Relaxed structures: Gd2S3

Films of Gd2S3 with (001) faces were cut to different thicknesses. Each has the bulk's composition, and bare surfaces. The in-plane lattice was held at the bulk's, and all atoms relaxed.

Gd2S3 (Pnma), spin-polarized, relaxed in PBEsol:
{"group": "Pnma", "cell": {"a": 7.243, "b": 3.897, "c": 15.058}, "sites": [["Gd", "4c", 0.1406, 0.25, 0.795], ["Gd", "4c", 0.2343, 0.75, 0.5428], ["S", "4c", 0.0073, 0.25, 0.6091], ["S", "4c", 0.1253, 0.75, 0.9324], ["S", "4c", 0.1485, 0.25, 0.2189]]}

The (001) surface of Gd2S3 (Pnma), 7.5 Å film, spin-polarized, relaxed in PBEsol:
10
Lattice="7.2434 0 0 0 3.8968 0 0 0 19.241" pbc="T T F"
S 0.166 0.974 6.402
S 3.862 2.923 6.532
Gd 1.422 2.923 7.558
Gd 5.151 0.974 7.797
S 6.487 2.923 9.341
S 2.865 2.923 9.9
Gd 1.53 0.974 11.444
Gd 5.044 2.923 11.683
S 0.241 2.923 12.709
S 3.788 0.974 12.839

The (001) surface of Gd2S3 (Pnma), 15.1 Å film, spin-polarized, relaxed in PBEsol:
20
Lattice="7.2434 0 0 0 3.8968 0 0 0 26.7709" pbc="T T F"
S 4.404 2.923 6.64
Gd 1.817 2.923 6.883
S 0.233 0.974 7.456
Gd 4.745 0.974 8.641
S 2.682 2.923 9.309
S 6.2 2.923 9.992
Gd 1.064 0.974 10.36
S 3.666 0.974 11.775
S 0.889 2.923 12.383
Gd 5.303 2.923 12.7
Gd 1.941 0.974 14.071
S 6.354 0.974 14.388
S 3.577 2.923 14.995
Gd 6.179 2.923 16.411
S 1.043 0.974 16.779
S 4.561 0.974 17.462
Gd 2.498 2.923 18.13
S 7.011 2.923 19.315
Gd 5.426 0.974 19.888
S 2.84 0.974 20.131

The (001) surface of Gd2S3 (Pnma), 22.6 Å film, spin-polarized, relaxed in PBEsol:
30
Lattice="7.2434 0 0 0 3.8968 0 0 0 34.3007" pbc="T T F"
S 4.375 2.923 6.64
Gd 1.789 2.923 6.883
S 0.204 0.974 7.456
Gd 4.715 0.974 8.643
S 2.653 2.923 9.309
S 6.167 2.923 9.995
Gd 1.031 0.974 10.352
S 3.639 0.974 11.777
S 0.858 2.923 12.373
Gd 5.28 2.923 12.716
Gd 1.903 0.974 14.047
S 6.304 0.974 14.393
S 3.54 2.923 15.033
Gd 6.188 2.923 16.462
S 1.04 0.974 16.687
S 4.661 0.974 17.614
Gd 2.566 2.923 17.839
S 7.161 2.923 19.268
S 2.682 0.974 19.907
Gd 5.524 0.974 20.254
Gd 1.658 2.923 21.584
S 4.48 2.923 21.927
S 0.017 0.974 22.523
Gd 4.653 0.974 23.949
S 2.545 2.923 24.305
S 6.275 2.923 24.992
Gd 1.093 0.974 25.657
S 3.826 0.974 26.845
Gd 5.411 2.923 27.418
S 0.753 2.923 27.66
